Relaxed structures: Ga5P2Bi3

The amount of Si in Ga5P2Bi3 was varied, by putting it in place of one Ga atom (next to 4 Bi) in cells of 20 and 10 atoms. In each cell the atoms and the lattice relaxed.

Si substituting for Ga (next to 4 Bi) in Ga5P2Bi3 (Imm2), 10% Si, relaxed in PBE (VASP):
20
Lattice="-6.016 0 -4.3037 6.0075 0 -4.2918 -3.0038 -10.8146 2.1459" pbc="T T T"
Ga 1.722 0 -6.453
Bi -3 -2.362 -6.446
Bi -6.004 -8.453 -4.3
Bi -0.025 -8.388 -4.295
Ga -1.76 -6.204 -4.298
P -0.044 -4.487 -4.305
Ga -1.323 -2.461 -4.261
Bi -5.986 0 -4.318
Bi 0.035 0 -4.288
Ga 1.686 -8.329 -2.184
P -3.048 -6.328 -2.159
Ga -4.764 -4.611 -2.152
Si 1.675 0 -2.15
Ga -4.327 -8.353 -2.116
P 2.964 -6.294 -2.137
Ga 1.239 -4.574 -2.15
Bi -3.029 -2.426 -2.15
Ga -1.765 -6.24 -0.004
P -0.04 -4.521 0.009
Ga -1.318 -2.486 -0.038

Si substituting for Ga (next to 4 Bi) in Ga5P2Bi3 (Imm2), 20% Si, relaxed in PBE (VASP):
10
Lattice="0 0 4.3371 -5.9601 0 0 -2.98 -10.8232 -2.1685" pbc="T T T"
Bi -5.961 -8.409 0
Ga -1.811 -6.211 0
P -6.006 -4.54 0
Ga -1.288 -2.491 0
Bi -5.879 0 0
Ga -4.268 -8.332 2.169
P -3.026 -6.283 2.169
Ga -4.791 -4.612 2.169
Bi -2.981 -2.414 2.169
Si -4.218 0 2.169
